Relaxed structures: GaAlAs2

Superlattices of GaAlAs2 and GaAlSb2 were built with (001) interfaces. Each has n planes of As and then n of Sb, and n was varied. Indices refer to the conventional cell of the ordered crystal (Cm). On the cubic axes of the simpler crystal in which Al and Ga aren't told apart, (001) is of the type {311}. Each stands free: its atoms and lattice relaxed, so the two kinds of layer share one in-plane lattice. The two pure crystals are given unstrained, in the same structure.

GaAlAs2 (Cm), relaxed in PBEsol (VASP):
{"group": "Cm", "cell": {"a": 13.302, "b": 4.013, "c": 6.944, "beta": 100.07}, "sites": [["Al", "2a", 0.25, 0.5, 0.2503], ["Al", "2a", 0.4998, 0.5, 0.0003], ["As", "2a", 0.0623, 0.5, 0.1878], ["As", "2a", 0.0627, 0, 0.6877], ["As", "2a", 0.3122, 0.5, 0.9369], ["As", "2a", 0.3128, 0, 0.4374], ["Ga", "2a", 0.0002, 0.5, 0.5006], ["Ga", "2a", 0.25, 0, 0.7491]]}

GaAlSbAs (Cm), 2 + 2 superlattice, relaxed in PBEsol (VASP):
{"group": "Cm", "cell": {"a": 13.831, "b": 4.181, "c": 7.243, "beta": 100.06}, "sites": [["Al", "2a", 0.2412, 0, 0.7307], ["Al", "2a", 0.4949, 0.5, 0.0162], ["As", "2a", 0.1861, 0.5, 0.5557], ["As", "2a", 0.4396, 0.5, 0.3208], ["Ga", "2a", 0.0049, 0.5, 0.487], ["Ga", "2a", 0.2581, 0.5, 0.2663], ["Sb", "2a", 0.1896, 0, 0.0683], ["Sb", "2a", 0.4356, 0, 0.805]]}

GaAlSbAs (Cm), 4 + 4 superlattice, relaxed in PBEsol (VASP):
{"group": "Cm", "cell": {"a": 13.822, "b": 4.185, "c": 14.475, "beta": 100.16}, "sites": [["Al", "2a", 0.0069, 0, 0.0037], ["Al", "2a", 0.2369, 0, 0.3563], ["Al", "2a", 0.2628, 0, 0.8918], ["Al", "2a", 0.4932, 0.5, 0.4977], ["As", "2a", 0.1814, 0.5, 0.269], ["As", "2a", 0.1913, 0, 0.037], ["As", "2a", 0.4365, 0.5, 0.1497], ["As", "2a", 0.4453, 0, 0.9192], ["Ga", "2a", 0.2472, 0.5, 0.6268], ["Ga", "2a", 0.2523, 0.5, 0.1232], ["Ga", "2a", 0.4994, 0, 0.2346], ["Ga", "2a", 0.4996, 0, 0.7662], ["Sb", "2a", 0.1858, 0, 0.5253], ["Sb", "2a", 0.1923, 0.5, 0.7915], ["Sb", "2a", 0.431, 0, 0.3937], ["Sb", "2a", 0.4382, 0.5, 0.6643]]}

GaAlSb2 (Cm), relaxed in PBEsol (VASP):
{"group": "Cm", "cell": {"a": 14.401, "b": 4.345, "c": 7.52, "beta": 100.06}, "sites": [["Al", "2a", 0.2502, 0.5, 0.2506], ["Al", "2a", 0.4996, 0.5, 0.9997], ["Ga", "2a", 0.0004, 0.5, 0.5012], ["Ga", "2a", 0.2498, 0, 0.7487], ["Sb", "2a", 0.0619, 0.5, 0.1891], ["Sb", "2a", 0.0631, 0, 0.6864], ["Sb", "2a", 0.3114, 0.5, 0.9354], ["Sb", "2a", 0.3135, 0, 0.439]]}
